Relaxed structures: Bi2InSbTe6

In Bi2InSbTe6, every In atom was replaced by Al, Sc or Ga. Each began in the structure of Bi2InSbTe6, and the atoms and the lattice relaxed within its symmetry.

Bi2InSbTe6 (Pm), relaxed in r2SCAN+rVV10 (our DFT code):
{"group": "Pm", "cell": {"a": 7.461, "b": 4.33, "c": 10.647, "beta": 102.9}, "sites": [["Bi", "1a", 0.3977, 0, 0.1942], ["Bi", "1b", 0.894, 0.5, 0.1901], ["In", "1a", 0.6032, 0, 0.8078], ["Sb", "1b", 0.0983, 0.5, 0.8017], ["Te", "1a", 0.2212, 0, 0.6478], ["Te", "1a", 0.7842, 0, 0.3616], ["Te", "1a", 0.993, 0, 0.9926], ["Te", "1b", 0.286, 0.5, 0.3603], ["Te", "1b", 0.5055, 0.5, 0.9884], ["Te", "1b", 0.7169, 0.5, 0.6554]]}

Bi2InSbTe6 (Pm), relaxed in rVV10 (our DFT code):
{"group": "Pm", "cell": {"a": 7.649, "b": 4.441, "c": 10.503, "beta": 103.16}, "sites": [["Bi", "1a", 0.3974, 0, 0.1971], ["Bi", "1b", 0.8964, 0.5, 0.1979], ["In", "1a", 0.5968, 0, 0.7983], ["Sb", "1b", 0.0977, 0.5, 0.7985], ["Te", "1a", 0.2149, 0, 0.6369], ["Te", "1a", 0.7865, 0, 0.3725], ["Te", "1a", 0.9965, 0, 0.9952], ["Te", "1b", 0.2892, 0.5, 0.3695], ["Te", "1b", 0.5074, 0.5, 0.9889], ["Te", "1b", 0.7172, 0.5, 0.6452]]}

Bi2InSbTe6 (Pm), relaxed in LDA (CP2K):
{"group": "Pm", "cell": {"a": 7.432, "b": 4.32, "c": 10.17, "beta": 103.4}, "sites": [["Bi", "1a", 0.3985, 0, 0.197], ["Bi", "1b", 0.8966, 0.5, 0.1987], ["In", "1a", 0.5995, 0, 0.7995], ["Sb", "1b", 0.0984, 0.5, 0.799], ["Te", "1a", 0.2162, 0, 0.6344], ["Te", "1a", 0.7882, 0, 0.3766], ["Te", "1a", 0.9931, 0, 0.9926], ["Te", "1b", 0.2904, 0.5, 0.3732], ["Te", "1b", 0.5053, 0.5, 0.987], ["Te", "1b", 0.7138, 0.5, 0.642]]}

Bi2AlSbTe6 (Pm), relaxed in rVV10 (our DFT code):
{"group": "Pm", "cell": {"a": 7.549, "b": 4.341, "c": 10.587, "beta": 103.77}, "sites": [["Al", "1a", 0.606, 0, 0.8056], ["Bi", "1a", 0.3998, 0, 0.1935], ["Bi", "1b", 0.8946, 0.5, 0.1958], ["Sb", "1b", 0.1002, 0.5, 0.7976], ["Te", "1a", 0.2416, 0, 0.6471], ["Te", "1a", 0.7859, 0, 0.3732], ["Te", "1a", 0.9756, 0, 0.985], ["Te", "1b", 0.2894, 0.5, 0.3654], ["Te", "1b", 0.5076, 0.5, 0.9768], ["Te", "1b", 0.6992, 0.5, 0.6599]]}

Bi2AlSbTe6 (Pm), relaxed in LDA (CP2K):
{"group": "Pm", "cell": {"a": 7.349, "b": 4.224, "c": 10.261, "beta": 103.77}, "sites": [["Al", "1a", 0.6056, 0, 0.807], ["Bi", "1a", 0.3994, 0, 0.1943], ["Bi", "1b", 0.8946, 0.5, 0.196], ["Sb", "1b", 0.0999, 0.5, 0.7981], ["Te", "1a", 0.2411, 0, 0.644], ["Te", "1a", 0.7871, 0, 0.376], ["Te", "1a", 0.9763, 0, 0.9836], ["Te", "1b", 0.2898, 0.5, 0.3691], ["Te", "1b", 0.5076, 0.5, 0.9749], ["Te", "1b", 0.6986, 0.5, 0.6572]]}

Bi2ScSbTe6 (Pm), relaxed in rVV10 (our DFT code):
{"group": "Pm", "cell": {"a": 7.62, "b": 4.365, "c": 10.657, "beta": 103.99}, "sites": [["Bi", "1a", 0.4009, 0, 0.2002], ["Bi", "1b", 0.8929, 0.5, 0.1921], ["Sb", "1b", 0.0927, 0.5, 0.7901], ["Sc", "1a", 0.6119, 0, 0.8164], ["Te", "1a", 0.2338, 0, 0.6452], ["Te", "1a", 0.7885, 0, 0.3678], ["Te", "1a", 0.9852, 0, 0.9862], ["Te", "1b", 0.2873, 0.5, 0.3663], ["Te", "1b", 0.5034, 0.5, 0.9812], ["Te", "1b", 0.7034, 0.5, 0.6546]]}

Bi2ScSbTe6 (Pm), relaxed in LDA (CP2K):
{"group": "Pm", "cell": {"a": 7.415, "b": 4.247, "c": 10.335, "beta": 104.05}, "sites": [["Bi", "1a", 0.4002, 0, 0.1993], ["Bi", "1b", 0.8936, 0.5, 0.1932], ["Sb", "1b", 0.0943, 0.5, 0.7924], ["Sc", "1a", 0.6106, 0, 0.8149], ["Te", "1a", 0.234, 0, 0.643], ["Te", "1a", 0.7896, 0, 0.3704], ["Te", "1a", 0.9855, 0, 0.9847], ["Te", "1b", 0.288, 0.5, 0.3693], ["Te", "1b", 0.502, 0.5, 0.9806], ["Te", "1b", 0.7022, 0.5, 0.6521]]}

Bi2GaSbTe6 (Pm), relaxed in rVV10 (our DFT code):
{"group": "Pm", "cell": {"a": 7.59, "b": 4.372, "c": 10.448, "beta": 102.13}, "sites": [["Bi", "1a", 0.3948, 0, 0.1837], ["Bi", "1b", 0.9012, 0.5, 0.2112], ["Ga", "1a", 0.5659, 0, 0.7761], ["Sb", "1b", 0.1036, 0.5, 0.8086], ["Te", "1a", 0.0061, 0, 0.0018], ["Te", "1a", 0.2144, 0, 0.6334], ["Te", "1a", 0.7853, 0, 0.3837], ["Te", "1b", 0.2949, 0.5, 0.3667], ["Te", "1b", 0.5196, 0.5, 0.9782], ["Te", "1b", 0.7143, 0.5, 0.6567]]}

Bi2GaSbTe6 (Pm), relaxed in LDA (CP2K):
{"group": "Pm", "cell": {"a": 7.362, "b": 4.243, "c": 10.106, "beta": 102.59}, "sites": [["Bi", "1a", 0.3946, 0, 0.1849], ["Bi", "1b", 0.8988, 0.5, 0.2091], ["Ga", "1a", 0.5793, 0, 0.7846], ["Sb", "1b", 0.1044, 0.5, 0.8058], ["Te", "1a", 0.2225, 0, 0.6327], ["Te", "1a", 0.7841, 0, 0.3868], ["Te", "1a", 0.9959, 0, 0.9964], ["Te", "1b", 0.2936, 0.5, 0.371], ["Te", "1b", 0.5156, 0.5, 0.9764], ["Te", "1b", 0.7112, 0.5, 0.6524]]}

Bi2GaSbTe6 (Pm), held on the lattice of Bi2InSbTe6, relaxed in r2SCAN+rVV10 (our DFT code):
{"group": "Pm", "cell": {"a": 7.461, "b": 4.33, "c": 10.637, "beta": 102.85}, "sites": [["Bi", "1a", 0.378, 0, 0.1938], ["Bi", "1b", 0.8862, 0.5, 0.196], ["Ga", "1a", 0.6536, 0, 0.7617], ["Sb", "1b", 0.1343, 0.5, 0.8216], ["Te", "1a", 0.2826, 0, 0.68], ["Te", "1a", 0.7587, 0, 0.3577], ["Te", "1a", 0.9402, 0, 0.9746], ["Te", "1b", 0.2553, 0.5, 0.3704], ["Te", "1b", 0.4816, 0.5, 0.0097], ["Te", "1b", 0.7295, 0.5, 0.6344]]}

Bi2GaSbTe6 (Pm), held on the lattice of Bi2InSbTe6, relaxed in rVV10 (our DFT code):
{"group": "Pm", "cell": {"a": 7.647, "b": 4.438, "c": 10.506, "beta": 103.13}, "sites": [["Bi", "1a", 0.3883, 0, 0.1946], ["Bi", "1b", 0.893, 0.5, 0.2012], ["Ga", "1a", 0.6396, 0, 0.764], ["Sb", "1b", 0.1287, 0.5, 0.8149], ["Te", "1a", 0.2634, 0, 0.6645], ["Te", "1a", 0.7676, 0, 0.3694], ["Te", "1a", 0.9484, 0, 0.9812], ["Te", "1b", 0.2659, 0.5, 0.3743], ["Te", "1b", 0.4861, 0.5, 0.0032], ["Te", "1b", 0.719, 0.5, 0.6328]]}

Bi2GaSbTe6 (Pm), held on the lattice of Bi2InSbTe6, relaxed in LDA (CP2K):
{"group": "Pm", "cell": {"a": 7.433, "b": 4.314, "c": 10.176, "beta": 103.42}, "sites": [["Bi", "1a", 0.3956, 0, 0.1851], ["Bi", "1b", 0.9007, 0.5, 0.2068], ["Ga", "1a", 0.5797, 0, 0.7849], ["Sb", "1b", 0.1031, 0.5, 0.807], ["Te", "1a", 0.2206, 0, 0.6369], ["Te", "1a", 0.789, 0, 0.3821], ["Te", "1a", 0.9946, 0, 0.9954], ["Te", "1b", 0.2964, 0.5, 0.3683], ["Te", "1b", 0.513, 0.5, 0.9789], ["Te", "1b", 0.7072, 0.5, 0.6547]]}
